Relaxed structures: HfZrC2

Films of HfZrC2 with (10-10) faces were cut to different thicknesses. Each has the bulk's composition, and bare surfaces. Indices refer to the conventional cell of the ordered crystal (R-3m). On the cubic axes of the simpler crystal in which Zr and Hf aren't told apart, (10-10) is of the type {211}. The in-plane lattice was held at the bulk's, and all atoms relaxed.

The (10-10) surface of HfZrC2 (R-3m), 3.8 Å film, relaxed in PBE (Quantum ESPRESSO):
16
Lattice="3.3099 0 0 0 16.2114 0 0 0 15.866" pbc="T T F"
Zr 1.655 4.771 6.77
Hf 1.655 12.831 6.834
C 0 6.225 6.892
C 0 14.252 6.855
C 1.655 2.4 7.132
C 1.655 10.477 7.21
Zr 1.655 0.108 7.282
Hf 1.655 8.215 7.381
Hf 0 2.592 8.485
Zr 0 10.7 8.584
C 0 0.331 8.656
C 0 8.408 8.734
C 1.655 4.583 8.974
C 1.655 12.767 9.011
Hf 0 14.188 9.032
Zr 0 6.037 9.096

The (10-10) surface of HfZrC2 (R-3m), 4.8 Å film, relaxed in PBE (Quantum ESPRESSO):
20
Lattice="3.3099 0 0 0 16.2114 0 0 0 16.8214" pbc="T T F"
C 1.655 9.482 6.671
Hf 1.655 13.59 6.669
C 1.655 1.503 6.752
Zr 1.655 5.459 6.769
Zr 0 10.705 7.288
C 0 14.718 7.42
Hf 0 2.659 7.466
C 0 6.625 7.513
C 1.655 12.163 8.334
Zr 1.655 0 8.411
Hf 1.655 8.106 8.411
C 1.655 4.049 8.487
C 0 9.586 9.308
C 0 1.494 9.401
Hf 0 13.552 9.355
Zr 0 5.506 9.534
Zr 1.655 10.753 10.052
C 1.655 14.708 10.07
Hf 1.655 2.621 10.152
C 1.655 6.729 10.151

The (10-10) surface of HfZrC2 (R-3m), 5.7 Å film, relaxed in PBE (Quantum ESPRESSO):
24
Lattice="3.3099 0 0 0 16.2114 0 0 0 17.7767" pbc="T T F"
C 1.655 1.6 6.696
C 1.655 9.578 6.743
Hf 1.655 13.476 6.724
Zr 1.655 5.405 6.791
Zr 0 10.723 7.443
C 0 14.665 7.37
Hf 0 2.676 7.484
C 0 6.588 7.488
Zr 1.655 0.047 8.186
Hf 1.655 8.129 8.316
C 1.655 4.092 8.519
C 1.655 12.223 8.466
C 0 1.312 9.258
C 0 9.392 9.31
Hf 0 13.487 9.461
Zr 0 5.357 9.59
Hf 1.655 2.728 10.292
Zr 1.655 10.892 10.333
C 1.655 15.028 10.289
C 1.655 6.95 10.406
Zr 0 -0.001 10.985
C 0 12.037 11.034
C 0 3.804 11.081
Hf 0 8.139 11.052
